Relaxed structures: BaPdSn2

In BaPdSn2, every Ba atom was replaced by Ca, Sr or La. Each began in the structure of BaPdSn2, and the atoms and the lattice relaxed within its symmetry.

CaPdSn2 (Pnma), relaxed in PBEsol (GPAW):
{"group": "Pnma", "cell": {"a": 8.411, "b": 7.308, "c": 5.928}, "sites": [["Ca", "4c", 0.0312, 0.75, 0.8841], ["Pd", "4c", 0.0784, 0.25, 0.63], ["Sn", "8d", 0.1915, 0.546, 0.3816]]}

SrPdSn2 (Pnma), relaxed in PBEsol (GPAW):
{"group": "Pnma", "cell": {"a": 8.555, "b": 7.434, "c": 6.106}, "sites": [["Pd", "4c", 0.0845, 0.25, 0.6292], ["Sn", "8d", 0.1861, 0.5512, 0.3881], ["Sr", "4c", 0.0341, 0.75, 0.8839]]}

LaPdSn2 (Pnma), relaxed in r2SCAN (VASP):
{"group": "Pnma", "cell": {"a": 8.511, "b": 7.448, "c": 6.203}, "sites": [["La", "4c", 0.0306, 0.75, 0.8816], ["Pd", "4c", 0.0749, 0.25, 0.6326], ["Sn", "8d", 0.1929, 0.5481, 0.3801]]}

LaPdSn2 (Pnma), relaxed in PBEsol (GPAW):
{"group": "Pnma", "cell": {"a": 8.395, "b": 7.403, "c": 6.104}, "sites": [["La", "4c", 0.0313, 0.75, 0.8832], ["Pd", "4c", 0.0795, 0.25, 0.6309], ["Sn", "8d", 0.1908, 0.5472, 0.3804]]}

SrPdSn2 (Pnma), held on the lattice of BaPdSn2, relaxed in r2SCAN (VASP):
{"group": "Pnma", "cell": {"a": 8.904, "b": 7.498, "c": 6.497}, "sites": [["Pd", "4c", 0.0798, 0.25, 0.6297], ["Sn", "8d", 0.1846, 0.5532, 0.3924], ["Sr", "4c", 0.0326, 0.75, 0.8831]]}

SrPdSn2 (Pnma), held on the lattice of BaPdSn2, relaxed in PBEsol (GPAW):
{"group": "Pnma", "cell": {"a": 8.798, "b": 7.412, "c": 6.377}, "sites": [["Pd", "4c", 0.0844, 0.25, 0.6322], ["Sn", "8d", 0.1834, 0.5516, 0.3916], ["Sr", "4c", 0.0338, 0.75, 0.884]]}
